Relaxed structures: CdS

In CdS, a fraction x of the Cd atoms was replaced by Hg. Every composition used one cell of 12 atoms with 6 of these sites, and the atoms and the lattice relaxed.

Cd2HgS3 (Cmc21), relaxed in PBEsol (Quantum ESPRESSO):
{"group": "Cmc2_1", "cell": {"a": 12.416, "b": 7.17, "c": 6.749}, "sites": [["Cd", "8b", 0.167, 0.1669, 0.4994], ["Hg", "4a", 0, 0.3325, 0.9996], ["S", "4a", 0, 0.3317, 0.6214], ["S", "8b", 0.1677, 0.1651, 0.1245]]}

CdHgS2 (Cm), relaxed in PBEsol (Quantum ESPRESSO):
{"group": "Cm", "cell": {"a": 7.178, "b": 12.436, "c": 6.759, "beta": 90.0}, "sites": [["Cd", "2a", 0.3334, 0, 0.9984], ["Cd", "4b", 0.0003, 0.3335, 0.4999], ["Hg", "2a", 0.0009, 0, 0.5002], ["Hg", "4b", 0.3325, 0.3331, 0.9996], ["S", "2a", 0.0015, 0, 0.1222], ["S", "2a", 0.336, 0, 0.6243], ["S", "4b", 0.3329, 0.3324, 0.6218], ["S", "4b", 0.4984, 0.1656, 0.1251]]}
